InAl3AsSb3 (Cm)

The starting structure is that of AlSb (F-43m), with 1/4 of the Sb replaced by As and 1/4 of the Al replaced by In in one ordered arrangement.

The geometry is from r2SCAN (VASP, 450 eV cutoff) under symmetry constraints. Single-point runs followed with the hybrid HSE06@PBE (GPAW). Values from PBEsol (VASP) and the machine-learned potential PET-OMat-S follow a separate relaxation.

Computing times, on virtual CPUs of a shared Intel Xeon server
Method | k-points | One run
r2SCAN (VASP) | 7×7×4 | not given
r2SCAN (GPAW) | 7×7×4 | 8.1 min on 8 CPUs
PBEsol (VASP) | 7×7×4 | not given
SCAN (VASP) | 7×7×4 | not given
HSE06@PBE (GPAW) | 4×4×2 | 4.2 min on 4 CPUs
PET-OMat-S | n/a | under 1 s on 1 CPU
One run is the wall time to compute the 8-atom cell from scratch, at fixed geometry with those k-points, plus any analysis of its bands, orbitals and charges, which differs between methods.

Monoclinic, Cm (No. 8), with a = 14.385 Å, b = 4.346 Å, c = 7.536 Å, β = 100.0°
Al 2a (0.0115, 0, 0.002), 2a (0.7427, 0, 0.230), 2a (0.2485, 0, 0.769)
As 2a (0.1866, 0, 0.063)
In 2a (0.4970, 0, 0.501)
Sb 2a (0.4378, 0, 0.831), 2a (0.9303, 0, 0.290), 2a (0.6956, 0, 0.565)

In has 4 Sb at 2.76 to 2.81 Å.

Property | r2SCAN | HSE06@PBE | PBEsol | PET-OMat-S
Band gap (eV) | 0.72 | 0.91 | 0.32 | n/a
Formation energy (eV/atom) | −0.301 | n/a | −0.145 | −0.180
Volume per atom (Å³) | 29.00 | n/a | 28.77 | 29.81
Bulk modulus (GPa) | n/a | n/a | n/a | 49
Harmonic-mean electron mass (m_e) | 0.121 | n/a | 0.078 | n/a
Harmonic-mean hole mass (m_e) | 0.17 | n/a | 0.13 | n/a

In r2SCAN the gap is direct; the valence edge is mainly Sb p; the conduction edge is mainly Al s and As s.

At 0 K, PET-OMat-S finds no imaginary vibration in a supercell of 64 atoms.